Crystal record: RbPbI3 (I4/mcm)

RbPbI3 was modelled from CsPbI3 (I4/mcm) by replacing Cs by Rb.

Structure relaxed by HSE06 in our DFT code. Relaxed separately: r2SCAN (our DFT code) and the machine-learned potential PET-OMat-S.

Computing times, on virtual CPUs of a shared AMD EPYC server
Method | k-points | One run
HSE06 (our DFT code) | 4×4×4 | 70 s on 6 CPUs
r2SCAN (our DFT code) | 4×4×4 | 78 s on 1 CPU
r2SCAN+rVV10 (VASP) | 4×4×4 | not given
TASK (GPAW) | 4×4×4 | not given
DD-r2SCANH (our DFT code) | 2×2×2 | 66 s on 2 CPUs
PET-OMat-S | n/a | under 1 s on 1 CPU
One run is the wall time to compute the 10-atom cell from scratch, at fixed geometry with those k-points, plus any analysis of its bands, orbitals and charges, which differs between methods. One run of DD-r2SCANH (our DFT code) leaves out the run for its permittivity.

A machine-learned potential finds that this structure, once disturbed, distorts and gains at least 8 meV per atom. Spin-orbit coupling is left out of the properties listed below, though the crystal holds I and Pb. The formation energy's elemental references include the I2 molecule.

data_RbPbI3
_symmetry_space_group_name_H-M 'I4/mcm'
_symmetry_Int_Tables_number 140
_cell_length_a 8.695
_cell_length_b 8.695
_cell_length_c 12.79
_cell_angle_alpha 90
_cell_angle_beta 90
_cell_angle_gamma 90
loop_
_atom_site_label
_atom_site_fract_x
_atom_site_fract_y
_atom_site_fract_z
I1 0 0 0.25
I2 0.3252 0.1748 0
Rb1 0 0.5 0.25
Pb1 0 0 0

Property | Method and value
Band gap (eV) | HSE06 gives 2.10, r2SCAN gives 1.87
Formation energy (eV/atom) | HSE06 gives −1.161, r2SCAN gives −1.281, PET-OMat-S gives −1.108
Volume per atom (Å³) | HSE06 gives 48.35, r2SCAN gives 48.01, PET-OMat-S gives 49.12
Harmonic-mean electron mass (m_e) | r2SCAN gives 0.200
Harmonic-mean hole mass (m_e) | r2SCAN gives 0.25

In HSE06 the gap is direct. Local-orbital LDA in the program CP2K disagrees on the band gap, giving 1.13 eV. The hybrid DD-r2SCANH in our DFT code disagrees on the band gap, giving 2.77 eV.

A sample of this composition has been made, with a cell that fits Pnma (Abia et al., 2022).

At 0 K, HSE06 finds a vibration that is very soft or unstable.